Relaxed structures from a DFT study of interstitial Pt in TiO2 (P42/mnm)

They can include metastable forms and reference structures, such as a clean host or a free molecule. Learned potentials proposed many of the starting structures, and made any amorphous part.

A periodic cell (O52PtTi26, charge +4), relaxed in r2SCAN:
79
Lattice="9.1927 0 -2.9531 0 4.5963 -8.8593 4.5963 9.1927 0" pbc="T T T"
Ti 6.881 7.008 -10.381
O 10.187 12.919 -10.403
O 8.2 5.487 -10.263
O 10.128 8.367 -10.333
O 8.261 10.028 -10.346
Ti 11.504 11.396 -10.305
Pt 2.298 4.601 -8.861
Ti 5.015 4.552 -8.865
O 10.609 6.025 -8.891
O 6.021 6.065 -8.853
O 1.173 6.215 -8.865
O 3.223 7.783 -8.864
O 7.828 7.818 -8.869
Ti 4.601 9.205 -8.858
O 5.971 10.619 -8.861
O 8.019 12.18 -8.86
O 12.443 12.363 -8.883
Ti 9.27 4.654 -8.844
Ti 9.248 9.159 -8.827
O 10.575 10.63 -8.834
O 0.993 3.805 -7.53
O 3.6 5.404 -7.533
O 8.311 5.509 -7.422
Ti 6.958 6.971 -7.382
O 5.533 8.333 -7.391
O 10.126 8.306 -7.378
O 8.278 10.02 -7.359
O 3.689 10.059 -7.372
O 12.921 10.082 -7.36
Ti 11.602 11.489 -7.388
O 5.602 3.734 -7.32
Ti 2.288 7.075 -7.336
Ti 6.948 11.308 -7.349
O 3.191 3.183 -5.94
O 7.809 3.2 -5.89
Ti 4.558 4.556 -5.893
Ti 9.113 4.594 -5.938
O 5.95 6.039 -5.941
O 10.57 6.026 -5.924
O 3.239 7.793 -5.898
O 7.815 7.78 -5.889
Ti 4.633 9.159 -5.91
Ti 9.263 9.208 -5.865
O 5.975 10.606 -5.897
O 10.573 10.605 -5.929
O 5.462 3.722 -4.454
O 10.112 3.782 -4.461
Ti 6.851 6.884 -4.504
O 12.781 10.069 -4.496
Ti 2.286 2.296 -4.424
Ti 6.78 2.303 -4.43
O 0.907 3.714 -4.433
O 3.68 5.492 -4.45
O 8.257 5.498 -4.434
Ti 11.441 6.843 -4.443
Ti 2.32 6.895 -4.38
O 5.513 8.311 -4.412
O 10.076 8.295 -4.39
O 8.286 10.088 -4.425
O 3.217 3.196 -2.969
O 7.812 3.176 -2.986
Ti 9.158 4.643 -2.994
O 5.95 6.008 -2.966
O 12.366 7.744 -2.96
Ti 9.103 9.133 -2.967
Ti 4.623 9.22 -2.966
Ti 8.774 0.069 -2.942
O 1.405 1.426 -2.923
O 5.949 1.447 -2.93
Ti 4.55 4.647 -2.946
O 10.561 5.992 -2.944
O 3.241 7.763 -2.923
O 7.781 7.779 -2.921
Ti 2.259 2.497 -1.513
O 5.505 3.749 -1.487
O 3.655 5.472 -1.471
Ti 6.92 6.722 -1.536
O 3.604 0.808 -1.328
O 5.589 8.4 -1.337

A periodic cell (O52PtTi26, charge +2), relaxed in r2SCAN:
79
Lattice="9.1927 0 -2.9531 0 4.5963 -8.8593 4.5963 9.1927 0" pbc="T T T"
Ti 6.889 6.998 -10.371
O 10.137 12.873 -10.389
O 8.253 5.509 -10.267
O 10.113 8.349 -10.312
O 8.278 10.042 -10.348
Ti 11.494 11.382 -10.286
Ti 4.944 4.57 -8.883
Ti 9.242 4.59 -8.857
O 10.611 5.988 -8.88
O 1.168 6.229 -8.882
O 7.815 7.806 -8.858
Ti 4.594 9.188 -8.855
O 5.982 10.597 -8.867
Pt 2.291 4.612 -8.845
O 6.058 6.024 -8.84
O 3.217 7.787 -8.838
Ti 9.175 9.203 -8.807
O 10.577 10.593 -8.827
O 8.007 12.182 -8.825
O 12.318 12.402 -8.836
O 3.619 5.429 -7.524
Ti 6.989 6.901 -7.362
O 5.519 8.307 -7.386
O 10.107 8.298 -7.38
O 8.259 10.04 -7.358
O 3.708 10.079 -7.356
O 12.931 10.09 -7.351
Ti 6.827 11.431 -7.353
Ti 11.582 11.485 -7.37
O 5.565 3.735 -7.329
O 8.292 5.503 -7.347
Ti 11.5 6.913 -7.335
Ti 2.259 7.038 -7.316
O 5.295 12.722 -7.262
O 3.164 3.212 -5.93
O 7.819 3.184 -5.884
Ti 4.583 4.575 -5.894
Ti 9.173 4.561 -5.913
O 5.954 6.025 -5.914
O 10.591 6 -5.925
O 3.218 7.798 -5.896
O 7.8 7.793 -5.873
Ti 4.672 9.135 -5.908
Ti 9.225 9.23 -5.888
O 6.028 10.537 -5.865
O 10.571 10.61 -5.917
Ti 6.898 6.877 -4.463
O 10.102 8.286 -4.453
O 12.818 10.057 -4.477
Ti 2.311 2.311 -4.421
Ti 6.807 2.31 -4.434
O 0.886 3.67 -4.412
O 5.457 3.704 -4.447
O 10.134 3.753 -4.445
O 3.697 5.509 -4.443
O 8.281 5.492 -4.419
Ti 11.403 6.885 -4.435
O 5.498 8.277 -4.401
O 8.315 10.119 -4.434
O 6.081 1.387 -2.964
O 3.173 3.249 -2.976
O 7.812 3.197 -2.969
Ti 9.216 4.578 -3
O 12.331 7.762 -2.955
Ti 4.623 9.218 -2.96
Ti 9.147 9.198 -2.95
O 1.437 1.384 -2.915
Ti 4.523 4.657 -2.937
O 5.975 5.994 -2.947
O 10.575 5.982 -2.938
O 3.241 7.761 -2.93
O 7.777 7.805 -2.92
Ti 13.432 9.22 -2.928
O 3.915 1.067 -1.588
Ti 2.366 2.336 -1.484
O 5.492 3.709 -1.486
O 3.676 5.484 -1.458
Ti 6.942 6.746 -1.527
O 5.574 8.372 -1.314

A periodic cell (O52PtTi26, charge +3, atomic moments summing to 0.9 μB), relaxed in r2SCAN:
79
Lattice="9.1927 0 -2.9531 0 4.5963 -8.8593 4.5963 9.1927 0" pbc="T T T"
Ti 6.884 7.008 -10.381
O 8.264 10.034 -10.356
O 10.175 12.901 -10.406
O 8.211 5.5 -10.268
O 10.123 8.361 -10.324
Ti 11.498 11.393 -10.297
Pt 2.299 4.602 -8.861
Ti 4.993 4.561 -8.881
Ti 9.275 4.626 -8.867
O 10.61 6.013 -8.891
O 6.04 6.054 -8.851
O 1.17 6.218 -8.866
O 3.218 7.786 -8.858
O 7.821 7.819 -8.867
Ti 4.599 9.204 -8.859
O 5.976 10.616 -8.864
O 8.024 12.178 -8.857
O 12.396 12.373 -8.87
Ti 9.223 9.179 -8.825
O 10.571 10.619 -8.834
O 3.627 5.424 -7.521
O 8.296 5.509 -7.392
Ti 6.973 6.949 -7.378
O 5.525 8.323 -7.391
O 10.115 8.304 -7.383
O 8.268 10.032 -7.36
O 3.696 10.069 -7.37
O 12.924 10.087 -7.363
Ti 6.92 11.347 -7.352
Ti 11.599 11.489 -7.383
O 5.446 12.894 -7.417
O 5.589 3.739 -7.327
Ti 2.279 7.059 -7.332
O 3.179 3.2 -5.938
O 7.812 3.195 -5.89
Ti 4.562 4.573 -5.906
Ti 9.126 4.594 -5.941
O 5.953 6.037 -5.93
O 10.576 6.015 -5.928
O 3.229 7.8 -5.898
O 7.809 7.79 -5.885
Ti 4.643 9.151 -5.911
Ti 9.256 9.208 -5.869
O 5.995 10.581 -5.888
O 10.571 10.608 -5.929
O 5.459 3.717 -4.452
O 10.121 3.768 -4.459
O 3.687 5.503 -4.45
Ti 6.863 6.888 -4.492
O 12.795 10.066 -4.489
Ti 2.291 2.301 -4.427
Ti 6.782 2.31 -4.438
O 0.895 3.699 -4.429
O 8.268 5.498 -4.431
Ti 2.32 6.905 -4.377
Ti 11.418 6.859 -4.437
O 5.506 8.299 -4.411
O 10.09 8.294 -4.421
O 8.296 10.104 -4.432
O 3.197 3.22 -2.976
O 7.814 3.184 -2.985
Ti 9.171 4.621 -2.996
O 5.962 6.001 -2.964
O 12.348 7.751 -2.962
Ti 4.621 9.217 -2.955
O 1.416 1.41 -2.923
O 5.992 1.433 -2.945
Ti 4.544 4.651 -2.947
O 10.568 5.985 -2.948
O 3.236 7.766 -2.933
O 7.778 7.791 -2.924
Ti 9.107 9.173 -2.948
Ti 13.394 9.245 -2.933
Ti 2.282 2.458 -1.507
O 5.498 3.736 -1.489
O 3.667 5.482 -1.469
Ti 6.923 6.744 -1.536
O 3.746 0.909 -1.444
O 5.565 8.378 -1.347

A periodic cell (O128PtTi64, charge +4), relaxed in r2SCAN:
193
Lattice="-9.1927 -9.1927 0 9.1927 -9.1927 0 0 -9.1927 11.8124" pbc="T T T"
O 1.178 -16.766 -0.001
O -1.369 -15.198 0
Ti 4.614 -13.76 0
O 1.388 -12.374 -0.001
O 7.752 -10.602 -0.001
Ti 4.606 -9.201 0.001
Ti 8.802 -9.111 0.001
O -3.153 -7.776 -0.001
O 1.393 -7.786 0
O 6.021 -7.801 -0.001
O -5.981 -5.995 0
O -1.388 -5.99 0
Ti 4.631 -4.631 0
O -8.194 -9.991 1.327
O -5.593 -8.385 1.328
Ti -2.32 -16.034 1.481
Ti 2.277 -15.885 1.533
O -3.685 -14.681 1.474
O 0.918 -14.611 1.496
O -5.51 -12.96 1.495
O -0.907 -12.89 1.474
O 3.69 -12.89 1.481
Ti -6.866 -11.686 1.532
Ti -2.248 -11.515 1.491
Ti 2.3 -11.473 1.47
Ti 6.885 -11.533 1.517
O 0.897 -10.083 1.467
O 5.508 -10.093 1.48
O -0.908 -8.286 1.482
O 3.704 -8.294 1.467
Ti 2.307 -6.896 1.472
Ti -2.268 -6.847 1.51
O -3.681 -5.476 1.472
O 0.911 -5.488 1.481
O -0.911 -3.71 1.473
O -0.97 -17.498 1.552
O -3.624 -10.072 1.55
O 1.411 -16.963 2.919
Ti 4.621 -13.76 2.946
O -6.004 -10.608 2.92
O 7.856 -10.612 2.926
Ti 0.003 -9.187 2.932
Ti 4.615 -9.183 2.929
O -3.256 -7.768 2.927
O 1.401 -7.791 2.95
Ti -0.015 -4.621 2.947
Ti 0.052 -18.345 3.019
O -3.213 -16.96 2.963
O -1.394 -15.17 2.954
O 3.226 -15.184 2.968
Ti -4.573 -13.81 3.014
Ti -0.009 -13.756 3.013
O -7.818 -12.386 2.968
O -3.198 -12.399 2.953
O 1.383 -12.368 2.956
O 5.998 -12.377 2.969
O -1.379 -10.61 2.964
O 3.2 -10.586 2.95
Ti -4.634 -9.22 3.017
O -1.398 -6.002 2.97
O 3.218 -6.009 2.957
O 0.92 -19.271 4.435
O -0.877 -17.48 4.41
O 3.681 -17.492 4.434
Ti -2.286 -16.078 4.418
O 0.901 -14.682 4.426
O 5.499 -14.681 4.429
O -5.493 -12.888 4.425
O 3.694 -12.884 4.419
O 8.294 -12.891 4.429
Ti -2.312 -11.501 4.425
Ti 2.295 -11.485 4.404
Ti 6.941 -11.457 4.447
O -3.718 -10.092 4.41
O 0.908 -10.077 4.432
O 5.515 -10.083 4.42
O -0.915 -8.297 4.42
O 3.691 -8.3 4.433
Ti -2.342 -6.927 4.442
Ti 2.313 -6.892 4.407
O 0.906 -5.494 4.419
Ti 2.293 -16.091 4.477
O -3.685 -14.685 4.452
O -0.908 -12.886 4.451
Ti -6.879 -11.478 4.473
O -1.396 -19.768 5.913
O -3.198 -16.997 5.897
O 1.39 -16.977 5.908
O -5.995 -15.185 5.908
O -1.398 -15.197 5.917
O 3.199 -15.185 5.903
Ti -4.599 -13.774 5.94
Ti -0.004 -13.807 5.939
Ti 4.6 -13.767 5.871
O -7.791 -12.386 5.902
O -3.197 -12.373 5.917
O 1.399 -12.386 5.907
O 5.997 -12.375 5.893
O -5.985 -10.595 5.909
O -1.396 -10.573 5.897
O 3.209 -10.595 5.903
Ti 0.002 -9.185 5.858
Ti 4.597 -9.194 5.858
O -3.198 -7.805 5.912
O 1.391 -7.783 5.901
O -1.397 -6.005 5.894
Ti 0.004 -4.608 5.871
Ti 0.001 -18.378 5.953
Ti 4.595 -18.385 5.953
Ti -6.909 -16.095 7.339
Ti 2.303 -11.483 7.331
O -0.908 -22.079 7.359
Ti -2.308 -20.688 7.389
Ti 2.286 -20.679 7.403
O -3.716 -19.284 7.4
O 0.907 -19.272 7.377
O -5.512 -17.492 7.376
O -0.916 -17.49 7.39
O 3.691 -17.493 7.378
Ti -2.343 -16.115 7.362
Ti 2.303 -16.086 7.407
Ti 6.912 -16.07 7.383
O -8.292 -14.682 7.386
O -3.694 -14.68 7.382
O 0.904 -14.687 7.391
O 5.507 -14.686 7.359
O -5.499 -12.883 7.391
O -0.901 -12.89 7.382
O 3.697 -12.89 7.385
Ti -2.255 -11.453 7.363
O -3.679 -10.082 7.389
O 0.918 -10.079 7.376
O -0.875 -8.286 7.4
Ti -0.021 -22.954 8.797
O -1.381 -19.804 8.847
Ti -4.649 -18.423 8.791
O 5.979 -16.962 8.846
O -5.968 -15.184 8.842
O -1.399 -15.194 8.841
Ti 4.609 -13.816 8.796
O -3.195 -12.376 8.841
O 1.373 -12.387 8.842
Ti 0.04 -9.163 8.793
O -3.2 -21.593 8.857
O 1.382 -21.562 8.853
O 3.198 -19.779 8.86
Ti -0.015 -18.389 8.882
Ti 4.597 -18.384 8.878
O -7.782 -16.962 8.891
O -3.256 -16.959 8.884
O 1.399 -16.986 8.86
O 3.216 -15.202 8.854
O 7.798 -15.172 8.857
Ti -4.578 -13.756 8.863
Ti -0.024 -13.81 8.864
O -1.338 -10.609 8.883
O 3.188 -10.608 8.891
O 0.918 -23.804 10.315
O -0.908 -22.082 10.336
O 3.689 -22.082 10.329
Ti -2.272 -20.729 10.327
Ti 2.292 -20.675 10.337
O -3.623 -19.264 10.258
O 0.895 -19.277 10.343
O 5.506 -19.285 10.328
O -0.91 -17.479 10.33
O 3.703 -17.487 10.343
O 8.224 -17.498 10.259
Ti 2.299 -16.097 10.341
Ti 6.848 -16.058 10.317
Ti -2.287 -16.039 10.29
Ti -6.917 -15.884 10.277
O -3.683 -14.668 10.337
O 0.909 -14.68 10.329
O 5.506 -14.682 10.336
O 3.682 -12.961 10.315
O -0.912 -12.901 10.338
Ti 2.323 -11.688 10.278
Ti -2.323 -11.527 10.298
O -5.592 -17.578 10.483
O 0.999 -9.992 10.48
Ti -0.028 -22.94 11.809
O -3.223 -21.566 11.811
O 5.988 -21.58 11.81
O -5.771 -19.999 11.81
O -1.421 -19.77 11.811
O 3.206 -19.785 11.81
Ti -4.203 -18.459 11.81
Pt -6.89 -18.386 11.811
Ti -0.007 -18.369 11.809
O 3.212 -15.196 11.811
Ti -0.015 -13.811 11.81
O 1.388 -12.384 11.811

A periodic cell (O128PtTi64, charge +2), relaxed in r2SCAN:
193
Lattice="-9.1927 -9.1927 0 9.1927 -9.1927 0 0 -9.1927 11.8124" pbc="T T T"
O -1.378 -15.2 0
Ti -4.61 -13.782 0.03
O 1.393 -12.384 -0.001
O -5.77 -10.802 0.02
Pt -6.896 -9.188 -0.001
Ti 4.592 -9.2 0.012
Ti 8.848 -9.167 0.032
O -3.112 -7.784 -0.001
O 1.4 -7.79 0
O 5.998 -7.799 0.008
O -5.989 -6.009 0.01
O 3.205 -6.001 0
Ti -0.009 -4.592 -0.001
O -3.209 -3.224 0
O -5.578 -8.365 1.323
O -0.959 -17.486 1.541
Ti -2.329 -16.034 1.482
Ti 2.256 -15.952 1.535
O -3.693 -14.677 1.474
O 0.916 -14.63 1.498
O -5.525 -12.939 1.497
O -0.902 -12.891 1.465
O 3.687 -12.904 1.475
Ti -6.956 -11.56 1.517
Ti -2.24 -11.519 1.477
Ti 2.301 -11.487 1.47
Ti 6.861 -11.541 1.526
O -3.621 -10.054 1.509
O 0.902 -10.09 1.47
O 5.479 -10.106 1.478
O -0.895 -8.285 1.479
O 3.694 -8.294 1.473
Ti -2.245 -6.856 1.503
Ti 2.3 -6.891 1.473
O -3.69 -5.498 1.471
O 0.903 -5.494 1.473
O -0.899 -3.686 1.49
O -8.5 -10.258 1.592
O 1.4 -17.003 2.922
O -1.396 -15.173 2.95
Ti 4.606 -13.795 2.942
O -3.198 -12.388 2.946
O -6.019 -10.58 2.921
Ti 0.008 -9.192 2.932
Ti 4.602 -9.184 2.947
O -3.241 -7.774 2.925
O 1.398 -7.794 2.948
Ti 0.022 -18.43 2.982
O -3.21 -16.971 2.958
O 3.203 -15.198 2.958
Ti -4.603 -13.781 2.989
Ti -0.021 -13.753 2.985
O -7.76 -12.445 2.988
O 1.385 -12.374 2.956
O 5.979 -12.415 2.965
O -1.38 -10.605 2.958
O 3.196 -10.592 2.951
O 7.719 -10.593 2.98
Ti -4.608 -9.216 2.988
O -1.394 -6.001 2.97
O 3.203 -6 2.957
Ti 0.012 -4.62 2.961
O 0.901 -19.3 4.45
O 3.693 -17.489 4.423
Ti -2.27 -16.098 4.418
O -3.692 -14.685 4.437
O 0.902 -14.685 4.419
O 5.485 -14.7 4.43
O -5.478 -12.874 4.436
O -0.898 -12.877 4.443
O 3.688 -12.894 4.42
O 8.293 -12.893 4.422
Ti -2.307 -11.502 4.421
Ti 2.299 -11.494 4.41
O -3.718 -10.098 4.399
O 0.905 -10.084 4.435
O 5.485 -10.097 4.428
O -0.909 -8.299 4.423
O 3.691 -8.293 4.424
Ti -2.334 -6.926 4.443
Ti 2.311 -6.896 4.414
O 0.891 -5.51 4.435
O -0.917 -17.491 4.465
Ti 2.275 -16.113 4.467
Ti -6.88 -11.486 4.463
Ti 6.906 -11.483 4.455
O -1.394 -19.798 5.91
Ti -4.574 -18.384 5.885
Ti -0.02 -18.386 5.925
Ti 4.588 -18.387 5.939
O -3.2 -16.973 5.9
O 1.397 -16.992 5.908
O -5.999 -15.183 5.906
O -1.383 -15.177 5.898
O 3.19 -15.195 5.899
Ti -4.574 -13.794 5.917
Ti 0.012 -13.804 5.926
Ti 4.587 -13.774 5.882
Ti 9.174 -13.784 5.892
O -7.788 -12.396 5.904
O -3.183 -12.382 5.912
O 1.408 -12.383 5.912
O 5.982 -12.402 5.912
O -5.987 -10.592 5.908
O -1.403 -10.57 5.898
O 3.201 -10.585 5.904
Ti 0.01 -9.19 5.87
O -3.192 -7.816 5.912
O 1.393 -7.795 5.903
O -1.411 -6.004 5.899
O -3.676 -19.28 7.344
Ti -6.904 -16.091 7.349
Ti 2.322 -11.464 7.344
O -0.901 -22.086 7.374
Ti -2.322 -20.674 7.393
Ti 2.287 -20.683 7.398
O 0.908 -19.285 7.387
O -5.494 -17.471 7.361
O -0.886 -17.481 7.382
O 3.693 -17.494 7.376
Ti -2.307 -16.095 7.356
Ti 2.3 -16.082 7.401
Ti 6.905 -16.075 7.39
O -8.308 -14.705 7.375
O -3.695 -14.686 7.388
O 0.911 -14.684 7.39
O 5.496 -14.7 7.368
O -5.486 -12.877 7.375
O -0.887 -12.879 7.381
O 3.696 -12.892 7.392
Ti -2.26 -11.46 7.367
O -3.685 -10.087 7.388
O 0.903 -10.09 7.388
O -0.877 -8.288 7.411
Ti 0.01 -22.992 8.821
Ti -4.615 -18.346 8.826
O -3.118 -16.987 8.829
O -1.38 -15.164 8.846
O -6.027 -15.136 8.823
Ti -4.609 -13.769 8.848
Ti 4.617 -13.823 8.822
O -3.201 -12.385 8.84
Ti 0.012 -9.17 8.821
O -3.197 -21.598 8.861
O 1.395 -21.577 8.853
O -1.384 -19.8 8.853
O 3.2 -19.785 8.862
Ti -0.004 -18.395 8.862
Ti 4.59 -18.387 8.876
O -7.769 -17 8.889
O 1.402 -16.985 8.86
O 5.978 -16.973 8.852
O 3.212 -15.203 8.856
O 7.796 -15.191 8.865
Ti -0.008 -13.783 8.866
O 1.394 -12.378 8.854
O -1.355 -10.613 8.885
O 3.197 -10.575 8.889
O -5.281 -17.32 10.215
O 0.931 -23.832 10.314
O -0.9 -22.095 10.337
O 3.695 -22.085 10.337
Ti -2.265 -20.739 10.329
Ti 2.298 -20.687 10.339
O -3.636 -19.287 10.27
O 0.904 -19.284 10.337
O 5.493 -19.294 10.331
O -0.881 -17.473 10.332
O 3.696 -17.488 10.341
O 8.217 -17.526 10.301
Ti 2.296 -16.092 10.34
Ti 6.837 -16.06 10.333
Ti -6.83 -16.03 10.297
Ti -2.264 -16.04 10.283
O -3.695 -14.7 10.32
O 0.912 -14.673 10.335
O 5.499 -14.688 10.346
O -0.904 -12.888 10.339
O 3.683 -12.944 10.314
Ti 2.341 -11.626 10.277
Ti -2.352 -11.533 10.306
O 0.983 -10.018 10.489
O 1.169 -25.961 11.789
Ti 0.017 -22.994 11.777
O -3.216 -21.572 11.81
O -1.399 -19.78 11.803
O 3.198 -19.788 11.811
O 7.71 -19.796 11.811
Ti -4.253 -18.415 11.777
Ti 0.005 -18.379 11.797
O -1.386 -15.163 11.81
Ti -4.587 -13.796 11.809
O 1.396 -12.377 11.8

A periodic cell (O128PtTi64, charge +3, atomic moments summing to 0.9 μB), relaxed in r2SCAN:
193
Lattice="-9.1927 -9.1927 0 9.1927 -9.1927 0 0 -9.1927 11.8124" pbc="T T T"
O -1.375 -15.202 0
Ti -4.582 -13.806 0.007
O 1.389 -12.381 -0.001
Ti 4.599 -9.203 0.005
Ti 8.818 -9.137 0.019
O -3.128 -7.783 0
O 1.394 -7.789 0
O 6.009 -7.801 0.003
O -5.986 -6.004 0.002
O -1.388 -5.98 -0.001
O -5.569 -8.369 1.335
O -8.345 -10.099 1.449
Ti -2.327 -16.037 1.482
Ti 2.274 -15.916 1.532
O -3.692 -14.68 1.472
O 0.918 -14.621 1.499
O -5.519 -12.952 1.497
O -0.905 -12.893 1.469
O 3.688 -12.898 1.477
Ti -6.89 -11.644 1.527
Ti -2.246 -11.514 1.486
Ti 2.299 -11.481 1.472
Ti 6.872 -11.537 1.523
O -3.624 -10.066 1.533
O 0.899 -10.088 1.468
O 5.495 -10.1 1.481
O -0.9 -8.287 1.483
O 3.698 -8.296 1.469
Ti -2.253 -6.854 1.507
Ti 2.303 -6.895 1.472
O -3.686 -5.49 1.473
O 0.906 -5.492 1.477
O -0.906 -3.701 1.481
O -0.973 -17.493 1.552
O 1.409 -16.982 2.921
Ti 4.613 -13.776 2.945
O -3.198 -12.397 2.949
O -6.011 -10.594 2.919
O 7.804 -10.611 2.948
Ti 0.007 -9.192 2.937
Ti 4.607 -9.182 2.94
O -3.245 -7.771 2.929
O 1.399 -7.795 2.95
Ti 0.058 -18.391 2.991
O -3.216 -16.964 2.961
O -1.398 -15.172 2.952
O 3.214 -15.188 2.967
Ti -4.579 -13.806 3.006
Ti -0.016 -13.758 3.003
O -7.793 -12.413 2.976
O 1.383 -12.373 2.956
O 5.988 -12.394 2.97
O -1.38 -10.61 2.961
O 3.198 -10.59 2.951
Ti -4.627 -9.207 2.996
O -1.395 -6.002 2.971
O 3.211 -6.008 2.957
Ti -0.004 -4.622 2.954
O 0.911 -19.286 4.441
O -0.896 -17.486 4.432
O 3.686 -17.49 4.43
Ti -2.272 -16.097 4.418
O -3.69 -14.687 4.446
O 0.899 -14.685 4.423
O 5.494 -14.691 4.429
O -5.489 -12.885 4.427
O -0.906 -12.883 4.447
O 3.692 -12.89 4.421
O 8.293 -12.894 4.427
Ti -2.316 -11.5 4.423
Ti 2.296 -11.49 4.407
O -3.718 -10.094 4.405
O 0.906 -10.082 4.435
O 5.505 -10.09 4.423
O -0.913 -8.299 4.422
O 3.69 -8.301 4.432
Ti -2.337 -6.927 4.444
Ti 2.314 -6.899 4.41
O 0.9 -5.503 4.427
Ti 2.286 -16.099 4.473
Ti -6.877 -11.483 4.469
Ti 6.927 -11.469 4.451
O -1.395 -19.782 5.912
Ti -0.015 -18.378 5.935
Ti 4.595 -18.389 5.942
O -3.201 -16.989 5.898
O 1.391 -16.985 5.907
O -5.999 -15.187 5.908
O -1.395 -15.19 5.909
O 3.194 -15.19 5.901
Ti -4.592 -13.785 5.93
Ti -0.002 -13.806 5.933
Ti 4.597 -13.773 5.877
O -7.79 -12.391 5.902
O -3.195 -12.379 5.913
O 1.402 -12.388 5.908
O 5.991 -12.389 5.901
O -5.986 -10.595 5.908
O -1.401 -10.574 5.897
O 3.205 -10.593 5.904
Ti 0 -9.189 5.868
Ti 4.61 -9.2 5.875
O -3.195 -7.811 5.912
O 1.389 -7.79 5.903
O -1.402 -6.007 5.897
Ti -0.005 -4.602 5.88
Ti -6.913 -16.096 7.342
Ti 2.309 -11.479 7.336
O -0.907 -22.084 7.364
Ti -2.324 -20.673 7.391
Ti 2.282 -20.679 7.4
O -3.7 -19.284 7.378
O 0.906 -19.277 7.378
O -5.507 -17.485 7.37
O -0.909 -17.489 7.387
O 3.69 -17.495 7.376
Ti -2.331 -16.109 7.359
Ti 2.3 -16.087 7.403
Ti 6.912 -16.078 7.386
O -8.3 -14.693 7.382
O -3.697 -14.684 7.383
O 0.905 -14.688 7.389
O 5.502 -14.695 7.362
O -5.497 -12.883 7.383
O -0.898 -12.887 7.381
O 3.697 -12.893 7.387
Ti -2.262 -11.459 7.364
O -3.684 -10.086 7.388
O 0.909 -10.088 7.38
O -0.878 -8.291 7.405
Ti -0.017 -22.965 8.804
O -1.381 -19.807 8.849
Ti -4.654 -18.381 8.819
O 5.977 -16.968 8.848
O -5.996 -15.165 8.834
O -1.392 -15.184 8.84
Ti 4.611 -13.82 8.807
O -3.201 -12.383 8.839
O 1.382 -12.39 8.843
Ti 0.029 -9.18 8.814
O -3.198 -21.599 8.858
O 1.385 -21.57 8.853
O 3.197 -19.783 8.86
Ti -0.011 -18.395 8.87
Ti 4.59 -18.385 8.873
O -7.778 -16.983 8.891
O -3.207 -16.966 8.862
O 1.398 -16.987 8.859
O 3.213 -15.205 8.854
O 7.795 -15.181 8.861
Ti -4.593 -13.762 8.856
Ti -0.017 -13.802 8.865
O -1.352 -10.614 8.881
O 3.188 -10.596 8.889
O 0.923 -23.819 10.313
O -0.904 -22.091 10.338
O 3.69 -22.086 10.332
Ti -2.269 -20.734 10.327
Ti 2.293 -20.683 10.337
O -3.622 -19.277 10.258
O 0.898 -19.282 10.341
O 5.496 -19.291 10.327
O -0.899 -17.478 10.329
O 3.697 -17.489 10.341
O 8.221 -17.511 10.277
Ti 2.296 -16.096 10.338
Ti 6.843 -16.065 10.324
Ti -2.277 -16.041 10.286
Ti -6.898 -15.934 10.283
O -3.691 -14.684 10.329
O 0.908 -14.678 10.333
O 5.501 -14.686 10.341
O 3.678 -12.957 10.311
O -0.91 -12.894 10.337
Ti 2.323 -11.662 10.278
Ti -2.343 -11.53 10.303
O -5.445 -17.479 10.361
O 0.973 -10.017 10.474
O 1.169 -25.962 11.811
Ti -0.013 -22.965 11.802
O -3.221 -21.569 11.81
O -5.765 -20.001 11.811
O -1.413 -19.777 11.808
O 3.201 -19.788 11.81
O 7.723 -19.794 11.81
Pt -6.895 -18.386 11.811
Ti -4.222 -18.441 11.791
Ti -0.003 -18.374 11.804
O 3.207 -15.197 11.811
Ti -4.581 -13.78 11.811
Ti -0.015 -13.797 11.811
O -3.209 -12.404 11.81
O 1.39 -12.381 11.808

A periodic cell (O52PtTi26, charge +4), relaxed in HSE06:
79
Lattice="9.1927 0 -2.9531 0 4.5963 -8.8593 4.5963 9.1927 0" pbc="T T T"
Ti 6.888 7.012 -10.399
O 8.267 10.034 -10.351
O 10.161 12.924 -10.388
O 8.226 5.48 -10.285
O 10.119 8.366 -10.323
Ti 11.496 11.39 -10.283
Pt 2.299 4.6 -8.862
Ti 5.015 4.591 -8.869
O 10.611 6.039 -8.888
O 6.038 6.061 -8.855
O 1.218 6.229 -8.866
O 3.211 7.802 -8.864
O 7.821 7.818 -8.866
Ti 4.6 9.202 -8.86
O 5.982 10.597 -8.858
O 7.973 12.17 -8.856
O 12.418 12.355 -8.88
Ti 9.303 4.706 -8.842
Ti 9.248 9.134 -8.811
O 10.589 10.616 -8.835
O 1.007 3.824 -7.543
O 3.588 5.391 -7.545
O 8.327 5.512 -7.423
Ti 6.96 6.986 -7.376
O 5.52 8.334 -7.385
O 10.117 8.309 -7.374
O 8.285 10.021 -7.353
O 3.698 10.065 -7.376
Ti 6.948 11.284 -7.352
Ti 11.606 11.517 -7.404
O 5.581 3.741 -7.334
Ti 2.277 7.097 -7.337
O 12.927 10.086 -7.35
Ti 9.098 4.574 -5.958
O 3.192 3.166 -5.934
O 7.807 3.2 -5.903
Ti 4.543 4.518 -5.886
O 5.964 6.042 -5.94
O 10.595 6.028 -5.927
O 3.23 7.804 -5.901
O 7.792 7.777 -5.889
Ti 4.628 9.156 -5.913
Ti 9.284 9.228 -5.851
O 5.989 10.6 -5.891
O 10.579 10.604 -5.915
O 5.458 3.715 -4.465
O 10.101 3.783 -4.462
O 3.695 5.487 -4.454
Ti 6.828 6.877 -4.523
O 12.805 10.063 -4.483
Ti 2.288 2.295 -4.423
Ti 6.78 2.282 -4.412
O 0.901 3.723 -4.45
O 8.27 5.494 -4.442
Ti 11.436 6.827 -4.447
Ti 2.349 6.906 -4.354
O 5.497 8.314 -4.41
O 10.061 8.291 -4.393
O 8.292 10.078 -4.412
O 3.203 3.202 -2.971
O 7.798 3.19 -2.981
Ti 9.146 4.671 -3.002
O 5.963 5.998 -2.962
O 12.349 7.747 -2.96
Ti 9.072 9.083 -2.968
Ti 4.636 9.257 -2.977
O 1.405 1.443 -2.93
O 5.974 1.453 -2.935
Ti 4.561 4.647 -2.949
O 10.566 5.989 -2.948
O 3.232 7.762 -2.921
O 7.776 7.764 -2.921
Ti 13.373 9.221 -2.945
Ti 2.249 2.521 -1.509
O 5.495 3.74 -1.486
O 3.673 5.47 -1.479
Ti 6.919 6.704 -1.526
O 3.588 0.791 -1.32
O 5.603 8.415 -1.321
